Relaxed structures: BO2N

Sheets with different numbers of (001) layers were taken from layered BO2N, stacked as in the bulk. Each sheet stands free in vacuum, and its atoms and in-plane lattice relaxed.

BO2N (Pmm2), relaxed in PBE+D3(BJ) (VASP):
{"group": "Pmm2", "cell": {"a": 2.343, "b": 2.763, "c": 5.465}, "sites": [["B", "1c", 0.5, 0, 0.1523], ["N", "1d", 0.5, 0.5, 0.3281], ["O", "1a", 0, 0, 0.0195], ["O", "1b", 0, 0.5, 0.5011]]}

A sheet of BO2N (Pmm2), 1 layer, relaxed in PBE+D3(BJ) (VASP):
4
Lattice="2.7721 0 0 0 2.3471 0 0 0 15.6237" pbc="T T F"
O 1.386 0 6.488
N 1.386 1.174 7.436
B 0 1.174 8.407
O 0 0 9.121

A sheet of BO2N (Pmm2), 2 layers, relaxed in PBE+D3(BJ) (VASP):
8
Lattice="2.7655 0 0 0 2.3497 0 0 0 21.3925" pbc="T T F"
O 1.383 0 6.598
N 1.383 1.175 7.543
B 0 1.175 8.505
O 0 0 9.225
O 1.383 0 12.155
N 1.383 1.175 13.099
B 0 1.175 14.071
O 0 0 14.784

A sheet of BO2N (Pmm2), 3 layers, relaxed in PBE+D3(BJ) (VASP):
12
Lattice="2.7641 0 0 0 2.348 0 0 0 27.1613" pbc="T T F"
O 1.382 0 6.727
N 1.382 1.174 7.671
B 0 1.174 8.632
O 0 0 9.354
O 1.382 0 12.259
N 1.382 1.174 13.206
B 0 1.174 14.167
O 0 0 14.89
O 1.382 0 17.797
N 1.382 1.174 18.741
B 0 1.174 19.713
O 0 0 20.427
